Monoclinic NbW2Co from first principles

NbW2Co was built from NbW2Mo (Pm; itself made from W by substitution) by replacing Mo by Co.

Method
Structure relaxed by PBE in the program VASP. Relaxed separately: the machine-learned potential SevenNet-l3i5.

Computing times, on virtual CPUs of a shared server
Method | k-points | One run
PBE (VASP) | 15×9×8 | 5.7 min on 2 CPUs
SevenNet-l3i5 | n/a | under 1 s on 1 CPU
One run is the wall time to compute the 4-atom cell from scratch, at fixed geometry with those k-points, plus any analysis of its bands, orbitals and charges, which differs between methods.

The density of states is a broadened average over interpolated bands, and can be 20% or more from the value at the Fermi level itself. The Fermi velocity is from interpolated bands, which at times puts it 10 to 20% too low. Bulk NbW2Co was computed with parallel spins. At its relaxed geometry under PBE, the lower of two antiparallel starts ends about 15 meV per magnetic atom lower, so the moment, gap and stability given are not the ground state's.

Structure
The crystal is monoclinic (Pm). Its primitive cell in fractional coordinates:
a, b, c = 2.714, 4.42, 5.218 Å; α, β, γ = 90°, 99.61°, 90°
Nb 0.5003 0 0.4933
Co 0.754 0.5 0.2521
W 0.997 0 0.9964
W 0.2487 0.5 0.7581

Properties
Property | PBE | SevenNet-l3i5
Formation energy (eV/atom) | 0.142 | 0.001
Spin moment per atom (μB) | 0.33 | n/a
Volume per atom (Å³) | 15.43 | 15.51
Bulk modulus (GPa) | n/a | 231
Density of states at E_F (states/eV per atom) | 1.01 | n/a
Mean Fermi velocity (10⁵ m/s) | 3.1 | n/a

It has no band gap in PBE, and the states at the Fermi level are mainly Co d and W d.

Stability
At 0 K, SevenNet-l3i5 finds no imaginary vibration in a supercell of 64 atoms. In PBE it is unstable against its elements.